Li4Zn3 (R-3m)

Li4Zn3 was built from Ag4Zn3 (I4/mmm) by replacing Ag by Li, then relaxing it anew from a structure of space group C2/m.

r2SCAN: meta-GGA DFT (VASP), gave the structure
PBEsol: plane-wave DFT (VASP), relaxed for itself
PET-OMAD-S: machine-learned potential, relaxed for itself

Computing times, on virtual CPUs of a shared Intel Xeon server
Method | k-points | One run
r2SCAN (VASP) | 11×11×6 | 3.8 min on 8 CPUs
PBEsol (VASP) | 11×11×6 | 3.6 min on 1 CPU
rMS-RPBEl (VASP) | 11×11×6 | 4.5 min on 6 CPUs
PET-OMAD-S | n/a | under 1 s on 1 CPU
One run is the wall time to compute the 7-atom cell from scratch, at fixed geometry with those k-points, plus any analysis of its bands, orbitals and charges, which differs between methods.

The cell relaxed into a higher symmetry, space group 166. The density of states is a broadened average over interpolated bands, and can be 20% or more from the value at the Fermi level itself.

Property | Method and value
Formation energy (eV/atom) | r2SCAN gives −0.182, PBEsol gives −0.162, PET-OMAD-S gives −0.164
Volume per atom (Å³) | r2SCAN gives 14.48, PBEsol gives 14.30, PET-OMAD-S gives 14.30
Bulk modulus (GPa) | PET-OMAD-S gives 39
Density of states at E_F (states/eV per atom) | r2SCAN gives 0.32, PBEsol gives 0.34
Highest phonon at Γ (cm⁻¹) | PBEsol gives 405, PET-OMAD-S gives 400

It has no band gap in r2SCAN.

At 0 K, PBEsol finds no imaginary vibration at the zone centre.

The crystal is trigonal (R-3m). Its primitive cell in POSCAR format:
Li4Zn3
1.0
3.7777 -2.1812 -0.0353
3.7777 2.1812 -0.0353
-2.461 0 6.1732
Zn Li
3 4
Direct
0 0 0
0.1401 0.1401 0.4203
0.8599 0.8599 0.5797
0.2797 0.2797 0.839
0.7203 0.7203 0.161
0.4298 0.4298 0.2893
0.5702 0.5702 0.7107